Relaxed structures: Cd2ZnS3

In Cd2ZnS3, one Zn atom in 4 was replaced by Al, Mn or Ga. All runs used one cell of 24 atoms, in which the atoms and the lattice relaxed.

Al substituting for Zn in Cd2ZnS3 (P3m1), 1 in 4, relaxed in PBE (GPAW):
{"group": "P3m1", "cell": {"a": 8.171, "c": 10.094}, "sites": [["Al", "1a", 0, 0, 0.6674], ["Cd", "1b", "1/3", "2/3", 0.3321], ["Cd", "1c", "2/3", "1/3", 0.995], ["Cd", "3d", 0.165, 0.33, 0.9923], ["Cd", "3d", 0.337, 0.1685, 0.3397], ["S", "1a", 0, 0, 0.4401], ["S", "1b", "1/3", "2/3", 0.0787], ["S", "1c", "2/3", "1/3", 0.7387], ["S", "3d", 0.0028, 0.5014, 0.4324], ["S", "3d", 0.161, 0.3219, 0.7334], ["S", "3d", 0.3327, 0.1663, 0.0875], ["Zn", "3d", 0.5044, 0.0089, 0.664]]}

Mn substituting for Zn in Cd2ZnS3 (P3m1), 1 in 4, spin-polarized, relaxed in PBE (GPAW):
{"group": "P3m1", "cell": {"a": 8.149, "c": 10.031}, "sites": [["Cd", "1b", "1/3", "2/3", 0.341], ["Cd", "1c", "2/3", "1/3", 0.9891], ["Cd", "3d", 0.1673, 0.3346, 0.9909], ["Cd", "3d", 0.3334, 0.1667, 0.3381], ["Mn", "1a", 0, 0, 0.6707], ["S", "1a", 0, 0, 0.4317], ["S", "1b", "1/3", "2/3", 0.0871], ["S", "1c", "2/3", "1/3", 0.7346], ["S", "3d", 0.1689, 0.3379, 0.736], ["S", "3d", 0.3335, 0.1668, 0.0843], ["S", "3d", 0.5003, 0.0007, 0.4325], ["Zn", "3d", 0.0006, 0.5003, 0.6669]]}

Ga substituting for Zn in Cd2ZnS3 (P3m1), 1 in 4, relaxed in PBE (GPAW):
{"group": "P3m1", "cell": {"a": 8.195, "c": 10.044}, "sites": [["Cd", "1b", "1/3", "2/3", 0.3409], ["Cd", "1c", "2/3", "1/3", 0.9897], ["Cd", "3d", 0.1674, 0.3348, 0.9928], ["Cd", "3d", 0.3356, 0.1678, 0.3376], ["Ga", "1a", 0, 0, 0.6722], ["S", "1a", 0, 0, 0.431], ["S", "1b", "1/3", "2/3", 0.0873], ["S", "1c", "2/3", "1/3", 0.7343], ["S", "3d", 0.171, 0.342, 0.7365], ["S", "3d", 0.3335, 0.1667, 0.0836], ["S", "3d", 0.5002, 0.0004, 0.4318], ["Zn", "3d", 0.5009, 0.0017, 0.6659]]}
